Monoclinic TaNbCo10 from first principles

TaNbCo10 was built from TaRh5 (Cmmm) by replacing Rh by Co, then replacing 50% of the Ta by Nb in an ordered pattern.

Structure relaxed by r2SCAN in our DFT code. Also run on that structure: PBEsol+SOC (VASP). Relaxed separately: PBEsol (our DFT code).

Computing times, on virtual CPUs of a shared AMD EPYC server
Method | k-points | One run
r2SCAN (our DFT code) | 6×6×6 | 2 min on 2 CPUs
PBEsol (our DFT code) | 6×6×6 | 2.1 min on 1 CPU
PBEsol+SOC (VASP) | 6×6×6 | not given
SCAN+rVV10 (VASP) | 6×6×6 | not given
r2SCAN+rVV10 (our DFT code) | 6×6×6 | 64 s on 2 CPUs
PBEsol+DMFT (w2dynamics) | 8×8×6 | not given
One run is the wall time to compute the 12-atom cell from scratch, at fixed geometry with those k-points, plus any analysis of its bands, orbitals and charges, which differs between methods. DMFT's k-points and times are for primitive cells, which can have fewer atoms, and one run covers its bands and all the iterations of its loop.

r2SCAN tends to overstate a metal's moments. Bulk TaNbCo10 was computed with parallel spins. At its relaxed geometry under PBEsol, one antiparallel start ends about 25 meV per magnetic atom higher, and no other order was tried. That test may not hold for r2SCAN, which finds much larger moments.

Formation energy (eV/atom): r2SCAN gives −0.011, PBEsol gives −0.091
Spin moment per atom (μB): r2SCAN gives 1.08, PBEsol gives 0.78, PBEsol+SOC gives 0.84
Volume per atom (Å³): r2SCAN gives 11.68, PBEsol gives 11.27
Bulk modulus (GPa): PBEsol gives 242

It has no band gap in r2SCAN, and the states at the Fermi level are mainly Co d. The hybrid HSE06 in our DFT code has no result, as its relaxation didn't settle in 14 steps. The hybrid HSE12 in our DFT code has no result, as it relaxes the crystal to another structure. Dynamical mean-field theory (PBEsol+DMFT in w2dynamics; U = 7.3 eV and J = 0.88 eV on Co d; U = 3 eV and J = 0.48 eV on Nb d) describes the paramagnet at 600 K. Such results depend on U and J. The paramagnet is a Fermi liquid. It has a mass enhancement of 1.8 and no large unscreened d moment.

At 0 K, r2SCAN finds no imaginary vibration at the zone centre.

The crystal is monoclinic (C2/m). Its primitive cell in extended XYZ format, in Å:
12
Lattice="3.5618 0 3.5736 -3.5618 0 3.5736 1.7809 -5.5041 0" pbc="T T T"
Co 1.781 0 1.787
Co -1.781 0 1.787
Co -1.779 -1.934 3.574
Co 1.779 -1.929 3.574
Co 0.002 -3.575 3.574
Co 3.559 -3.57 3.574
Co 1.781 -3.579 1.788
Co 1.781 -3.579 5.359
Co 0 -1.925 5.359
Co 0 -1.925 1.788
Nb 0 0 0
Ta 0 0 3.574